Relaxed structures: ZnSe2O5

In ZnSe2O5, one O atom in 20 (site 1 of 3) was replaced by N or Cl. All runs used one cell of 32 atoms, in which the atoms and the lattice relaxed.

N substituting for O (site 1 of 3) in ZnSe2O5 (Pbcn), 1 in 20, spin-polarized, relaxed in PBEsol:
32
Lattice="-0.0089 0 5.9865 6.8319 0 -0.0099 0 10.4604 0" pbc="T T T"
Se 0.905 3.614 0.171
Se 2.488 8.843 0.171
O 2.337 4.545 0.265
O 1.067 9.789 0.266
O 1.355 2.205 0.985
O 2.04 7.432 0.973
Zn -0.002 0.649 1.497
O -0.002 4.537 1.497
Zn 3.414 5.893 1.492
O 3.414 9.761 1.492
O 5.472 2.205 1.998
O 4.787 7.432 2.01
O 4.491 4.545 2.719
O 5.761 9.789 2.717
Se 5.922 3.614 2.813
Se 4.34 8.843 2.813
Se 2.496 1.613 3.159
Se 0.933 6.815 3.248
O 1.06 0.69 3.26
O 2.405 5.926 3.274
O 2.057 3.026 3.965
O 1.369 8.289 3.971
O 3.409 0.693 4.485
Zn 3.409 4.568 4.485
N -0.007 5.865 4.49
Zn -0.007 9.827 4.49
O 4.761 3.026 5.005
O 5.449 8.289 4.999
O 5.758 0.69 5.71
O 4.413 5.926 5.696
Se 5.885 6.815 5.721
Se 4.322 1.613 5.811

Cl substituting for O (site 1 of 3) in ZnSe2O5 (Pbcn), 1 in 20, relaxed in PBEsol:
32
Lattice="-0.0524 0 6.3006 6.7787 0 -0.0625 0 10.4071 0" pbc="T T T"
Se 2.473 8.821 0.191
Se 0.94 3.471 0.3
O 2.367 4.415 0.318
O 1.014 9.719 0.266
O 2.02 7.406 1
O 1.399 2.113 1.203
Zn 3.376 5.753 1.544
O 3.376 9.72 1.544
Zn -0.013 0.596 1.575
O -0.013 4.439 1.575
O 5.353 2.113 1.885
O 4.733 7.406 2.088
Se 5.813 3.471 2.788
O 4.386 4.415 2.769
O 5.739 9.719 2.822
Se 4.279 8.821 2.896
Se 1.069 7.035 3.198
O 1.003 0.72 3.446
Se 2.449 1.642 3.369
O 2.463 6.036 3.351
O 2.003 3.045 4.201
O 1.395 8.333 4.218
O 3.35 0.698 4.694
Zn 3.35 4.575 4.694
Cl -0.039 5.342 4.725
Zn -0.039 9.878 4.725
O 4.697 3.045 5.188
O 5.305 8.333 5.17
O 5.697 0.72 5.943
Se 4.251 1.642 6.019
O 4.237 6.036 6.038
Se 5.631 7.035 6.19
